Relaxed structures: MoS2

One point defect at a time was put into MoS2: Mo-on-S antisite; Mo vacancy. The perfect cell has 24 atoms. Its lattice was held, and the atoms relaxed.

MoS2 (P63/mmc), relaxed in rev-vdW-DF2 (VASP):
{"group": "P6_3/mmc", "cell": {"a": 3.167, "c": 12.325}, "sites": [["Mo", "2c", "1/3", "2/3", 0.25], ["S", "4f", "1/3", "2/3", 0.6227]]}

A neutral Mo-on-S antisite in MoS2 (P63/mmc), 24-atom cell, spin-polarized, relaxed in rev-vdW-DF2 (VASP):
{"group": "P3m1", "cell": {"a": 6.334, "c": 12.325}, "sites": [["Mo", "1a", 0, 0, 0.255], ["Mo", "1a", 0, 0, 0.5843], ["Mo", "1b", "1/3", "2/3", 0.7466], ["Mo", "3d", 0.0007, 0.5004, 0.2574], ["Mo", "3d", 0.3293, 0.1646, 0.7464], ["S", "1a", 0, 0, 0.873], ["S", "1b", "1/3", "2/3", 0.1294], ["S", "1b", "1/3", "2/3", 0.3845], ["S", "3d", 0.0009, 0.5004, 0.8736], ["S", "3d", 0.0053, 0.5026, 0.618], ["S", "3d", 0.3294, 0.1647, 0.3847], ["S", "3d", 0.3348, 0.1674, 0.129]]}

A neutral Mo vacancy in MoS2 (P63/mmc), 24-atom cell, spin-polarized, relaxed in rev-vdW-DF2 (VASP):
{"group": "P-6m2", "cell": {"a": 6.334, "c": 12.325}, "sites": [["Mo", "1d", "1/3", "2/3", 0.5], ["Mo", "3j", 0.503, 0.0061, 0], ["Mo", "3k", 0.3334, 0.1667, 0.5], ["S", "2g", 0, 0, 0.3727], ["S", "2h", "1/3", "2/3", 0.1258], ["S", "6n", 0, 0.5, 0.3726], ["S", "6n", 0.3348, 0.1674, 0.1255]]}
